Relaxed structures: TiSiC2

A uniaxial stress strained TiSiC2 along [1-100]. Positive strain is tensile. Indices refer to the conventional cell of the ordered crystal (P3m1). The atoms and the rest of the lattice relaxed, so that the only stress is the imposed one.

TiSiC2 (P3m1), +1.5% uniaxial strain along [1-100], relaxed in r2SCAN (VASP):
{"group": "Cm", "cell": {"a": 5.608, "b": 3.179, "c": 10.582, "beta": 90.03}, "sites": [["C", "2a", 0.1667, 0.5, 0.0147], ["C", "2a", 0.1674, 0.5, 0.4846], ["C", "2a", 0.3353, 0, 0.7498], ["C", "2a", 0.4974, 0.5, 0.2498], ["Si", "2a", 0.1651, 0.5, 0.3062], ["Si", "2a", 0.499, 0.5, 0.0684], ["Ti", "2a", 0.1665, 0.5, 0.8176], ["Ti", "2a", 0.336, 0, 0.5569]]}

TiSiC2 (P3m1), +1.5% uniaxial strain along [1-100], relaxed in PBE (GPAW):
{"group": "Cm", "cell": {"a": 5.633, "b": 3.194, "c": 10.626, "beta": 90.03}, "sites": [["C", "2a", 0.1668, 0.5, 0.0141], ["C", "2a", 0.1675, 0.5, 0.4853], ["C", "2a", 0.3353, 0, 0.7499], ["C", "2a", 0.4973, 0.5, 0.2498], ["Si", "2a", 0.1651, 0.5, 0.3063], ["Si", "2a", 0.499, 0.5, 0.0679], ["Ti", "2a", 0.1664, 0.5, 0.8172], ["Ti", "2a", 0.336, 0, 0.5574]]}

TiSiC2 (P3m1), +3% uniaxial strain along [1-100], relaxed in r2SCAN (VASP):
{"group": "Cm", "cell": {"a": 5.691, "b": 3.171, "c": 10.542, "beta": 90.06}, "sites": [["C", "2a", 0.1667, 0.5, 0.0144], ["C", "2a", 0.168, 0.5, 0.4856], ["C", "2a", 0.3369, 0, 0.7501], ["C", "2a", 0.4952, 0.5, 0.25], ["Si", "2a", 0.1636, 0.5, 0.3065], ["Si", "2a", 0.4984, 0.5, 0.068], ["Ti", "2a", 0.1663, 0.5, 0.8167], ["Ti", "2a", 0.3382, 0, 0.5567]]}

TiSiC2 (P3m1), +3% uniaxial strain along [1-100], relaxed in PBE (GPAW):
{"group": "Cm", "cell": {"a": 5.717, "b": 3.185, "c": 10.584, "beta": 90.05}, "sites": [["C", "2a", 0.1668, 0.5, 0.0139], ["C", "2a", 0.1681, 0.5, 0.4863], ["C", "2a", 0.3371, 0, 0.7502], ["C", "2a", 0.4949, 0.5, 0.2501], ["Si", "2a", 0.1635, 0.5, 0.3066], ["Si", "2a", 0.4982, 0.5, 0.0675], ["Ti", "2a", 0.1663, 0.5, 0.8163], ["Ti", "2a", 0.3383, 0, 0.5572]]}

TiSiC2 (P3m1), +4.5% uniaxial strain along [1-100], relaxed in r2SCAN (VASP):
{"group": "Cm", "cell": {"a": 5.774, "b": 3.164, "c": 10.499, "beta": 90.08}, "sites": [["C", "2a", 0.1665, 0.5, 0.014], ["C", "2a", 0.1684, 0.5, 0.4867], ["C", "2a", 0.3387, 0, 0.7504], ["C", "2a", 0.4933, 0.5, 0.2503], ["Si", "2a", 0.162, 0.5, 0.307], ["Si", "2a", 0.4979, 0.5, 0.0676], ["Ti", "2a", 0.1664, 0.5, 0.8156], ["Ti", "2a", 0.3401, 0, 0.5565]]}

TiSiC2 (P3m1), +4.5% uniaxial strain along [1-100], relaxed in PBE (GPAW):
{"group": "Cm", "cell": {"a": 5.8, "b": 3.177, "c": 10.538, "beta": 90.07}, "sites": [["C", "2a", 0.1667, 0.5, 0.0135], ["C", "2a", 0.1685, 0.5, 0.4874], ["C", "2a", 0.3389, 0, 0.7506], ["C", "2a", 0.4929, 0.5, 0.2503], ["Si", "2a", 0.162, 0.5, 0.3069], ["Si", "2a", 0.4977, 0.5, 0.067], ["Ti", "2a", 0.1664, 0.5, 0.8152], ["Ti", "2a", 0.3403, 0, 0.557]]}

TiSiC2 (P3m1), +4.5% uniaxial strain along [1-100], other dimensions held, relaxed in r2SCAN (VASP):
{"group": "Cm", "cell": {"a": 5.774, "b": 3.19, "c": 10.617, "beta": 90.0}, "sites": [["C", "2a", 0.1668, 0.5, 0.014], ["C", "2a", 0.168, 0.5, 0.4862], ["C", "2a", 0.3375, 0, 0.7501], ["C", "2a", 0.4948, 0.5, 0.2501], ["Si", "2a", 0.1628, 0.5, 0.307], ["Si", "2a", 0.4987, 0.5, 0.068], ["Ti", "2a", 0.1662, 0.5, 0.816], ["Ti", "2a", 0.3386, 0, 0.5565]]}

TiSiC2 (P3m1), +4.5% uniaxial strain along [1-100], other dimensions held, relaxed in PBE (GPAW):
{"group": "Cm", "cell": {"a": 5.8, "b": 3.204, "c": 10.663, "beta": 90.0}, "sites": [["C", "2a", 0.1669, 0.5, 0.0135], ["C", "2a", 0.1681, 0.5, 0.4868], ["C", "2a", 0.3376, 0, 0.7502], ["C", "2a", 0.4945, 0.5, 0.2502], ["Si", "2a", 0.1628, 0.5, 0.307], ["Si", "2a", 0.4985, 0.5, 0.0676], ["Ti", "2a", 0.1662, 0.5, 0.8156], ["Ti", "2a", 0.3387, 0, 0.557]]}
